Relaxed structures: HgMg2SeTe2

Films of HgMg2SeTe2 with (100) faces were cut to different thicknesses. Each has the bulk's composition, and bare surfaces. Indices refer to the conventional cell of the ordered crystal (Imm2). On the tetragonal axes of the simpler crystal in which Mg and Hg aren't told apart, (100) is of the type {100}. The in-plane lattice was held at the bulk's, and all atoms relaxed.

The (100) surface of HgMg2SeTe2 (Imm2), 4.5 Å film, relaxed in PBEsol (VASP):
12
Lattice="18.7119 0 0 0 4.5006 0 0 0 15.2443" pbc="T T F"
Te 17.468 0 6.246
Te 4.8 0 6.286
Se 11.277 0 6.274
Mg 12.063 2.25 7.217
Mg 5.938 2.25 7.309
Hg 18.623 2.25 7.352
Hg 9.267 0 7.892
Mg 15.294 0 7.936
Mg 2.707 0 8.027
Se 1.922 2.25 8.97
Te 8.112 2.25 8.999
Te 14.156 2.25 8.959

The (100) surface of HgMg2SeTe2 (Imm2), 6.7 Å film, relaxed in PBEsol (VASP):
18
Lattice="18.7119 0 0 0 4.5006 0 0 0 17.4886" pbc="T T F"
Te 4.614 0 6.301
Te 17.192 0 6.307
Se 11.005 0 6.356
Mg 5.999 2.25 6.91
Mg 12.057 2.25 6.896
Hg 18.552 2.25 7.077
Mg 3.254 0 8.744
Hg 9.836 0 8.744
Mg 15.796 0 8.744
Se 1.886 2.25 8.744
Te 8.075 2.25 8.744
Te 14.111 2.25 8.744
Hg 18.552 2.25 10.411
Mg 5.999 2.25 10.578
Mg 12.057 2.25 10.593
Se 11.005 0 11.133
Te 4.614 0 11.188
Te 17.192 0 11.182

The (100) surface of HgMg2SeTe2 (Imm2), 9.0 Å film, relaxed in PBEsol (VASP):
24
Lattice="18.7119 0 0 0 4.5006 0 0 0 19.7329" pbc="T T F"
Te 4.417 0 6.271
Se 11.1 0 6.273
Te 17.431 0 6.283
Mg 12.041 2.25 7.039
Mg 5.702 2.25 7.084
Hg 18.634 2.25 7.311
Hg 9.532 0 8.363
Mg 15.803 0 8.517
Mg 3.076 0 8.678
Te 7.9 2.25 8.77
Te 14.17 2.25 8.79
Se 1.82 2.25 9.095
Se 11.176 0 10.638
Te 4.814 0 10.943
Te 17.256 0 10.963
Mg 12.432 2.25 11.055
Mg 6.447 2.25 11.216
Hg 0.176 2.25 11.37
Hg 9.278 0 12.422
Mg 15.058 0 12.649
Mg 2.686 0 12.694
Se 1.744 2.25 13.46
Te 8.075 2.25 13.45
Te 13.773 2.25 13.462
